Relaxed structures: HfRh3

In HfRh3, every Rh atom was replaced by Ag or Ir. Each began in the structure of HfRh3, and the atoms and the lattice relaxed within its symmetry.

HfRh3 (Pm-3m), relaxed in PBE (GPAW):
{"group": "Pm-3m", "cell": {"a": 3.953}, "sites": [["Hf", "1a", 0, 0, 0], ["Rh", "3c", 0, 0.5, 0.5]]}

HfRh3 (Pm-3m), relaxed in r2SCAN+rVV10 (VASP):
{"group": "Pm-3m", "cell": {"a": 3.905}, "sites": [["Hf", "1a", 0, 0, 0], ["Rh", "3c", 0, 0.5, 0.5]]}

HfAg3 (Pm-3m), relaxed in LDA (VASP):
{"group": "Pm-3m", "cell": {"a": 4.118}, "sites": [["Ag", "3c", 0, 0.5, 0.5], ["Hf", "1a", 0, 0, 0]]}

HfAg3 (Pm-3m), relaxed in r2SCAN+rVV10 (VASP):
{"group": "Pm-3m", "cell": {"a": 4.182}, "sites": [["Ag", "3c", 0, 0.5, 0.5], ["Hf", "1a", 0, 0, 0]]}

HfAg3 (Pm-3m), held on the lattice of HfRh3, relaxed in PBE (GPAW):
{"group": "Pm-3m", "cell": {"a": 3.953}, "sites": [["Ag", "3c", 0, 0.5, 0.5], ["Hf", "1a", 0, 0, 0]]}

HfAg3 (Pm-3m), held on the lattice of HfRh3, relaxed in r2SCAN+rVV10 (VASP):
{"group": "Pm-3m", "cell": {"a": 3.905}, "sites": [["Ag", "3c", 0, 0.5, 0.5], ["Hf", "1a", 0, 0, 0]]}
